Computed properties of LuCoPO (P4/nmm)

This crystal was modelled from LaCoPO (P4/nmm) by replacing La by Lu.

How was it computed?
PBEsol: plane-wave DFT (our DFT code), gave the structure
HSE06: hybrid DFT (our DFT code), relaxed for itself
r2SCAN: meta-GGA DFT (our DFT code), relaxed for itself

Computing times, on virtual CPUs of a shared AMD EPYC server
Method | k-points | One run
PBEsol (our DFT code) | 10×10×5 | 1.6 min on 1 CPU
r2SCAN-L (VASP) | 10×10×5 | not given
r2SCAN (our DFT code) | 10×10×5 | 2 min on 1 CPU
HSE06 (our DFT code) | 8×8×4 | 2 min on 12 CPUs
HSE06 (VASP) | 8×8×4 | not given
PBEsol+DMFT (w2dynamics) | 12×12×6 | not given
One run is the wall time to compute the 8-atom cell from scratch, at fixed geometry with those k-points, plus any analysis of its bands, orbitals and charges, which differs between methods. HSE06 (VASP) takes its exact exchange from every second k-point along each axis. DMFT's k-points and times are for primitive cells, which can have fewer atoms, and one run covers its bands and all the iterations of its loop.

The formation energy's elemental references include orthorhombic P. HSE06 tends to make a metal's bands too wide and its moments too large, so a GGA is often nearer to measurement. Bulk LuCoPO was computed with parallel spins. At its relaxed geometry under PBEsol, the lower of two antiparallel starts ends within 15 meV per magnetic atom, so the true order is left open. A review of the runs doubts the spin moment per atom from HSE06 (VASP), as the run may have ended in a false, metastable or unconverged electronic or spin state.

Where are the atoms?
The crystal is tetragonal (P4/nmm). Its primitive cell in extended XYZ format, in Å:
8
Lattice="3.7438 0 0 0 3.7438 0 0 0 7.6548" pbc="T T T"
O 0 0 3.827
O 1.872 1.872 3.827
P 1.872 0 6.523
P 0 1.872 1.132
Co 0 0 0
Co 1.872 1.872 0
Lu 1.872 0 2.727
Lu 0 1.872 4.928

What does the calculation predict?
Property | Method and value
Formation energy (eV/atom) | PBEsol gives −2.025, HSE06 gives −1.938, r2SCAN gives −2.093
Spin moment per atom (μB) | PBEsol gives 0.11, HSE06 gives 0.17, r2SCAN gives 0.13
Volume per atom (Å³) | PBEsol gives 13.41, HSE06 gives 13.85, r2SCAN gives 13.77
Bulk modulus (GPa) | PBEsol gives 125, r2SCAN gives 123

It has no band gap in PBEsol, and the states at the Fermi level are mainly Co d. It has none in HSE06 either. The machine-learned potential MACE-MPA-0 has no result, as it relaxes the parent to another structure. Dynamical mean-field theory (PBEsol+DMFT in w2dynamics; U = 8.1 eV and J = 0.88 eV on Co d; a static U of 8 eV on O p and 2 eV on P p; no 4f states) describes the paramagnet at 600 K. Such results depend on U and J, and some true Mott insulators stay metals. The paramagnet is a Fermi liquid. It has a mass enhancement of 1.5 and no large unscreened d moment.

What is known of its stability?
At 0 K, PBEsol finds no imaginary vibration at the zone centre.